Crystal record: LaScTa2S8 (Cm)

LaScTa2S8 was built from LaScTa2O8 (Cm; itself made from LaTaO4 by substitution) by replacing O by S.

Our DFT code relaxed the cell in PBE, with our DFT code's soft PAW datasets, plane waves to 420 eV, Gaussian smearing of 0.02 eV. That geometry also served for the hybrid HSE06 (our DFT code). A copy was also relaxed with the machine-learned potential MACE-MPA-0.

Computing times, on virtual CPUs of a shared Intel Xeon (Granite Rapids) server
Method | k-points | One run
PBE (our DFT code) | 5×5×4 | 3.9 min on 1 CPU
r2SCAN (our DFT code) | 5×5×4 | 2.1 min on 1 CPU
HSE06 (our DFT code) | 3×3×2 | 12 min on 1 CPU
MACE-MPA-0 | n/a | under 1 s on 1 CPU
One run is the wall time to compute the 12-atom cell from scratch, at fixed geometry with those k-points, plus any analysis of its bands, orbitals and charges, which differs between methods.

The formation energy's elemental references include the S8 molecule.

Monoclinic, Cm (No. 8), with a = 18.159 Å, b = 4.835 Å, c = 6.751 Å, β = 95.4°
S 2a (0.1038, 0, 0.224), 2a (0.9033, 0, 0.664), 2a (0.5285, 0, 0.921), 2a (0.4801, 0, 0.415), 2a (0.2882, 0, 0.537), 2a (0.7167, 0, 0.109), 2a (0.3503, 0, 0.038), 2a (0.6603, 0, 0.601)
Sc 2a (0.7804, 0, 0.447)
La 2a (0.1940, 0, 0.879)
Ta 2a (0.4094, 0, 0.761), 2a (0.5850, 0, 0.273)

La has 7 S at 2.88 to 3.08 Å; Sc has 5 S at 2.46 to 2.55 Å; Ta has 6 S at 2.21 to 2.77 Å.

Property | PBE | HSE06 | MACE-MPA-0
Band gap (eV) | 0.79 | 1.49 | n/a
Formation energy (eV/atom) | −1.258 | n/a | −1.224
Volume per atom (Å³) | 24.59 | n/a | 24.28

In PBE the gap is indirect; the valence edge is mainly S p; the conduction edge is mainly Ta d. Local-orbital PBEsol in the program CP2K disagrees on the band gap, giving 0.13 eV.

At 0 K, MACE-MPA-0 finds it unstable, with imaginary vibration at the zone centre (down to 42i cm⁻¹).